Relaxed structures: Zr5Ge2Sb

One point defect at a time was put into Zr5Ge2Sb: Zr-on-Ge antisite; Sb-on-Ge antisite; Zr interstitial. The perfect cell has 32 atoms. Its lattice was held, and the atoms relaxed.

Zr5Ge2Sb (Fmmm), relaxed in r2SCAN:
{"group": "Fmmm", "cell": {"a": 10.124, "b": 10.124, "c": 12.877}, "sites": [["Ge", "8g", 0.1375, 0, 0.5], ["Ge", "8h", 0, 0.1374, 0], ["Sb", "8f", 0.25, 0.25, 0.25], ["Zr", "8e", 0.25, 0.25, 0], ["Zr", "16m", 0, 0.1606, 0.3539], ["Zr", "16n", 0.1603, 0, 0.1462]]}

Zr5Ge2Sb (Fmmm), relaxed in PBEsol:
{"group": "Fmmm", "cell": {"a": 10.04, "b": 10.04, "c": 12.696}, "sites": [["Ge", "8g", 0.1371, 0, 0.5], ["Ge", "8h", 0, 0.137, 0], ["Sb", "8f", 0.25, 0.25, 0.25], ["Zr", "8e", 0.25, 0.25, 0], ["Zr", "16m", 0, 0.1606, 0.3535], ["Zr", "16n", 0.1604, 0, 0.1466]]}

A neutral Zr-on-Ge antisite in Zr5Ge2Sb (Fmmm), 32-atom cell, relaxed in r2SCAN:
{"group": "Cmm2", "cell": {"a": 10.124, "b": 12.877, "c": 10.124}, "sites": [["Ge", "2a", 0, 0, 0.111], ["Ge", "2a", 0, 0, 0.3874], ["Ge", "2b", 0, 0.5, 0.6128], ["Ge", "4d", 0.1344, 0, 0.7504], ["Ge", "4d", 0.139, 0.5, 0.2514], ["Sb", "4c", 0.25, 0.25, 0.0017], ["Sb", "4c", 0.25, 0.25, 0.4951], ["Zr", "2b", 0, 0.5, 0.888], ["Zr", "4d", 0.2484, 0, 0.0017], ["Zr", "4d", 0.249, 0, 0.5006], ["Zr", "4e", 0, 0.1455, 0.5871], ["Zr", "4e", 0, 0.1511, 0.9092], ["Zr", "4e", 0, 0.3481, 0.1029], ["Zr", "4e", 0, 0.3544, 0.41], ["Zr", "8f", 0.1599, 0.1459, 0.2489], ["Zr", "8f", 0.1635, 0.3502, 0.7462]]}

A neutral Zr-on-Ge antisite in Zr5Ge2Sb (Fmmm), 32-atom cell, relaxed in PBEsol:
{"group": "Cmm2", "cell": {"a": 10.04, "b": 12.696, "c": 10.04}, "sites": [["Ge", "2a", 0, 0, 0.1108], ["Ge", "2a", 0, 0, 0.3868], ["Ge", "2b", 0, 0.5, 0.6139], ["Ge", "4d", 0.1341, 0, 0.7503], ["Ge", "4d", 0.1382, 0.5, 0.251], ["Sb", "4c", 0.25, 0.25, 0.0012], ["Sb", "4c", 0.25, 0.25, 0.4951], ["Zr", "2b", 0, 0.5, 0.8906], ["Zr", "4d", 0.2485, 0, 0.0015], ["Zr", "4d", 0.249, 0, 0.5003], ["Zr", "4e", 0, 0.1458, 0.5872], ["Zr", "4e", 0, 0.1513, 0.909], ["Zr", "4e", 0, 0.3465, 0.1039], ["Zr", "4e", 0, 0.3544, 0.4104], ["Zr", "8f", 0.1602, 0.1459, 0.2485], ["Zr", "8f", 0.1635, 0.3504, 0.7461]]}

A neutral Sb-on-Ge antisite in Zr5Ge2Sb (Fmmm), 32-atom cell, relaxed in r2SCAN:
{"group": "Cmm2", "cell": {"a": 10.124, "b": 12.877, "c": 10.124}, "sites": [["Ge", "2a", 0, 0, 0.1145], ["Ge", "2a", 0, 0, 0.3875], ["Ge", "2b", 0, 0.5, 0.6061], ["Ge", "4d", 0.1374, 0, 0.7507], ["Ge", "4d", 0.1383, 0.5, 0.2507], ["Sb", "2b", 0, 0.5, 0.8897], ["Sb", "4c", 0.25, 0.25, 0.4977], ["Sb", "4c", 0.25, 0.25, 0.9993], ["Zr", "4d", 0.2455, 0, 0.0026], ["Zr", "4d", 0.2494, 0, 0.5002], ["Zr", "4e", 0, 0.1464, 0.59], ["Zr", "4e", 0, 0.1466, 0.911], ["Zr", "4e", 0, 0.3481, 0.0986], ["Zr", "4e", 0, 0.3524, 0.4099], ["Zr", "8f", 0.1599, 0.1468, 0.2494], ["Zr", "8f", 0.1623, 0.3513, 0.7457]]}

A neutral Sb-on-Ge antisite in Zr5Ge2Sb (Fmmm), 32-atom cell, relaxed in PBEsol:
{"group": "Cmm2", "cell": {"a": 10.04, "b": 12.696, "c": 10.04}, "sites": [["Ge", "2a", 0, 0, 0.1149], ["Ge", "2a", 0, 0, 0.3872], ["Ge", "2b", 0, 0.5, 0.6066], ["Ge", "4d", 0.137, 0, 0.7508], ["Ge", "4d", 0.1378, 0.5, 0.2507], ["Sb", "2b", 0, 0.5, 0.8897], ["Sb", "4c", 0.25, 0.25, 0.4977], ["Sb", "4c", 0.25, 0.25, 0.9992], ["Zr", "4d", 0.2455, 0, 0.0027], ["Zr", "4d", 0.2494, 0, 0.5002], ["Zr", "4e", 0, 0.1467, 0.5899], ["Zr", "4e", 0, 0.1469, 0.911], ["Zr", "4e", 0, 0.3477, 0.0985], ["Zr", "4e", 0, 0.3521, 0.4099], ["Zr", "8f", 0.16, 0.1471, 0.2494], ["Zr", "8f", 0.1623, 0.3511, 0.7457]]}

A neutral Zr interstitial in Zr5Ge2Sb (Fmmm), 32-atom cell, relaxed in r2SCAN:
33
Lattice="-3.5794 3.5794 -6.4385 3.5794 -3.5794 -6.4385 -7.1588 -7.1588 0" pbc="T T T"
Zr -3.548 -3.617 -12.75
Zr -5.114 -6.118 -11.268
Zr -2.399 -1.139 -10.936
Sb -3.562 -3.539 -9.619
Sb -0.038 -0.038 -9.617
Zr -4.717 -8.297 -8.38
Zr -5.97 -4.776 -8.377
Zr -2.494 1.085 -8.395
Zr -1.132 -2.413 -8.254
Zr -4.727 -1.148 -8.267
Zr -2.196 -5.775 -8.002
Ge -8.191 -4.611 -6.657
Ge -6.231 -2.651 -6.557
Ge -2.643 -8.056 -6.546
Zr -7.138 -7.172 -6.514
Ge -4.477 -6.222 -6.546
Ge 1.003 -2.576 -6.43
Ge -2.563 -0.987 -6.437
Ge -4.567 1.016 -6.437
Zr -3.617 -3.548 -6.312
Ge -0.888 -4.467 -6.24
Zr -6.118 -5.114 -4.83
Zr -4.731 -8.311 -4.582
Zr -2.384 1.195 -4.64
Zr -2.452 -6.031 -4.525
Zr -1.139 -2.399 -4.498
Zr -4.443 -0.863 -4.399
Zr -6.341 -2.762 -3.871
Sb -3.539 -3.562 -3.18
Sb -0.038 -0.038 -3.178
Zr -4.776 -5.97 -1.939
Zr -2.413 -1.132 -1.815
Zr -7.172 -7.138 -0.075

A neutral Zr interstitial in Zr5Ge2Sb (Fmmm), 32-atom cell, relaxed in PBEsol:
33
Lattice="-3.5497 3.5497 -6.3482 3.5497 -3.5497 -6.3482 -7.0994 -7.0994 0" pbc="T T T"
Zr -3.517 -3.586 -12.573
Zr -5.072 -6.07 -11.111
Zr -2.375 -1.135 -10.777
Sb -3.529 -3.51 -9.477
Sb -0.04 -0.038 -9.485
Zr -4.683 -8.233 -8.267
Zr -5.92 -4.736 -8.272
Zr -2.471 1.078 -8.285
Zr -4.687 -1.137 -8.161
Zr -1.12 -2.393 -8.139
Zr -2.175 -5.725 -7.882
Ge -8.119 -4.57 -6.569
Ge -2.621 -7.99 -6.46
Ge -4.441 -6.171 -6.46
Ge -6.18 -2.631 -6.473
Zr -7.081 -7.114 -6.419
Ge 0.994 -2.556 -6.331
Ge -2.547 -0.975 -6.349
Ge -4.525 1.003 -6.349
Zr -3.586 -3.517 -6.225
Ge -0.874 -4.423 -6.146
Zr -6.07 -5.072 -4.763
Zr -2.367 1.183 -4.573
Zr -4.687 -8.236 -4.509
Zr -2.431 -5.981 -4.457
Zr -1.135 -2.375 -4.429
Zr -4.409 -0.86 -4.329
Zr -6.294 -2.744 -3.809
Sb -3.51 -3.529 -3.128
Sb -0.038 -0.04 -3.137
Zr -4.736 -5.92 -1.923
Zr -2.393 -1.12 -1.79
Zr -7.114 -7.081 -0.071
